Relaxed structures: In3PAsSb

Films of In3PAsSb with (11-20) faces were cut to different thicknesses. Each has the bulk's composition, and bare surfaces. Indices refer to the conventional cell of the ordered crystal (P3m1). The in-plane lattice was held at the bulk's, and all atoms relaxed.

In3PAsSb (P3m1), relaxed in PBEsol (GPAW):
{"group": "P3m1", "cell": {"a": 4.344, "c": 10.677}, "sites": [["As", "1c", "2/3", "1/3", 0.6756], ["In", "1a", 0, 0, 0.2302], ["In", "1b", "1/3", "2/3", 0.5957], ["In", "1c", "2/3", "1/3", 0.9227], ["P", "1a", 0, 0, 0.9925], ["Sb", "1b", "1/3", "2/3", 0.3333]]}

The (11-20) surface of In3PAsSb (P3m1), 4.3 Å film, relaxed in PBEsol (GPAW):
12
Lattice="10.6768 0 0 0 7.5234 0 0 0 15.1718" pbc="T T F"
Sb 7.003 1.47 5.986
As 3.379 6.401 6.262
P 10.563 3.983 6.416
In 4.514 1.039 7.225
In 8.231 3.62 7.302
In 1.009 6.057 7.315
In 1.009 2.295 7.857
In 4.514 4.801 7.946
In 8.231 7.381 7.869
P 10.563 0.221 8.756
As 3.379 2.64 8.91
Sb 7.003 5.232 9.185

The (11-20) surface of In3PAsSb (P3m1), 6.5 Å film, relaxed in PBEsol (GPAW):
18
Lattice="10.6768 0 0 0 7.5234 0 0 0 17.3437" pbc="T T F"
Sb 7.184 1.154 6.054
As 3.458 6.251 6.271
P 0.085 3.781 6.409
In 8.29 3.586 6.826
In 4.501 1.053 6.895
In 0.952 6.086 6.985
P 10.582 0.199 8.672
In 7.996 0.322 8.672
In 0.726 2.687 8.672
As 3.401 2.676 8.672
Sb 6.972 5.223 8.672
In 4.132 5.261 8.672
In 4.501 1.053 10.448
In 0.952 6.086 10.359
In 8.29 3.586 10.518
P 0.085 3.781 10.935
As 3.458 6.251 11.072
Sb 7.184 1.154 11.29

The (11-20) surface of In3PAsSb (P3m1), 8.7 Å film, relaxed in PBEsol (GPAW):
24
Lattice="10.6768 0 0 0 7.5234 0 0 0 19.5155" pbc="T T F"
Sb 7.134 1.198 5.922
As 3.473 6.247 6.278
P 0.088 3.789 6.439
In 8.31 3.513 6.923
In 4.536 1.005 7.027
In 1.023 6.036 7.158
In 8.079 0.185 8.389
In 4.25 5.132 8.545
In 0.749 2.61 8.602
P 10.62 0.143 8.759
As 3.403 2.617 8.754
Sb 7.056 5.142 8.768
Sb 7.056 1.38 10.748
P 10.62 3.904 10.756
As 3.403 6.379 10.761
In 0.749 6.372 10.913
In 4.25 1.37 10.97
In 8.079 3.947 11.126
In 1.023 2.274 12.357
In 4.536 4.767 12.489
In 8.31 7.275 12.593
P 0.088 0.028 13.077
As 3.473 2.485 13.237
Sb 7.134 4.96 13.594
